Computed properties of TaFe4Au (F-43m)

The starting structure is a calculated one from the Alexandria database (agm003204363).

The geometry is from PBEsol (our DFT code, 420 eV cutoff) under symmetry constraints. Single-point runs followed with PBEsol+SOC (VASP). Values from the hybrid HSE06 (our DFT code) follow a separate relaxation.

Computing times, on virtual CPUs of a shared AMD EPYC server
Method | k-points | One run
PBEsol (our DFT code) | 9×9×9 | 38 s on 1 CPU
PBEsol+SOC (VASP) | 9×9×9 | not given
r2SCAN (our DFT code) | 9×9×9 | 36 s on 1 CPU
TM (VASP) | 9×9×9 | not given
HSE06 (our DFT code) | 7×7×7 | 44 s on 8 CPUs
RPA@PBEsol (VASP) | n/a | not given
PBEsol+DMFT (w2dynamics) | 16×16×16 | not given
One run is the wall time to compute the 6-atom cell from scratch, at fixed geometry with those k-points, plus any analysis of its bands, orbitals and charges, which differs between methods. The RPA's time for a cell covers about twenty starts of its program, on the primitive cell and several k-meshes, which count as one run. DMFT's k-points and times are for primitive cells, which can have fewer atoms, and one run covers its bands and all the iterations of its loop.

HSE06 tends to make a metal's bands too wide and its moments too large, so a GGA is often nearer to measurement. The density of states is a broadened average over interpolated bands, and can be 20% or more from the value at the Fermi level itself. The spins were started parallel, and another order may lie lower.

The crystal is cubic (F-43m). Its primitive cell in JSON:
{"lattice_angstrom": [[0.0, 3.3481, 3.3481], [3.3481, 0.0, 3.3481], [3.3481, 3.3481, 0.0]], "species": ["Fe", "Fe", "Fe", "Fe", "Ta", "Au"], "fractional": [[0.3756, 0.8731, 0.3756], [0.3756, 0.3756, 0.8731], [0.3756, 0.3756, 0.3756], [0.8731, 0.3756, 0.3756], [0.0, 0.0, 0.0], [0.75, 0.75, 0.75]]}

At 0 K, PBEsol finds no imaginary vibration at the zone centre. The RPA's numerical error is about 5 meV per atom in a crystal with a clear gap and 15 in one without (40 in a magnetic metal), or at times three times that, so it doesn't resolve smaller differences. Its formation energies count from magnetic elements whose own energies can be 0.1 to 0.2 eV per atom off. In RPA@PBEsol (VASP), at the PBEsol geometry and so with some strain energy, this crystal's formation energy from the elements is −0.035 eV/atom.

Property | PBEsol | HSE06 | PBEsol+SOC
Formation energy (eV/atom) | −0.149 | n/a | n/a
Spin moment per atom (μB) | 1.03 | 1.67 | 1.04
Volume per atom (Å³) | 12.51 | n/a | n/a
Bulk modulus (GPa) | 243 | n/a | n/a
Density of states at E_F (states/eV per atom) | 0.57 | 0.24 | 0.63

It has no band gap in PBEsol, and the states at the Fermi level are mainly Fe d. It has none in HSE06 either. r2SCAN in our DFT code disagrees on the density of states at E_F, giving 0.88 states/eV per atom. LDA in the program GPAW has no result, as it didn't converge within the allowed steps. Dynamical mean-field theory (PBEsol+DMFT in w2dynamics; U = 6.6 eV and J = 0.82 eV on Fe d) describes the paramagnet at 600 K. Such results depend on U and J. The paramagnet is a metal whose quasiparticles are damped, so its mass enhancement is rough. It has a mass enhancement of 2.7 and unscreened d moments of up to 1.1 μB.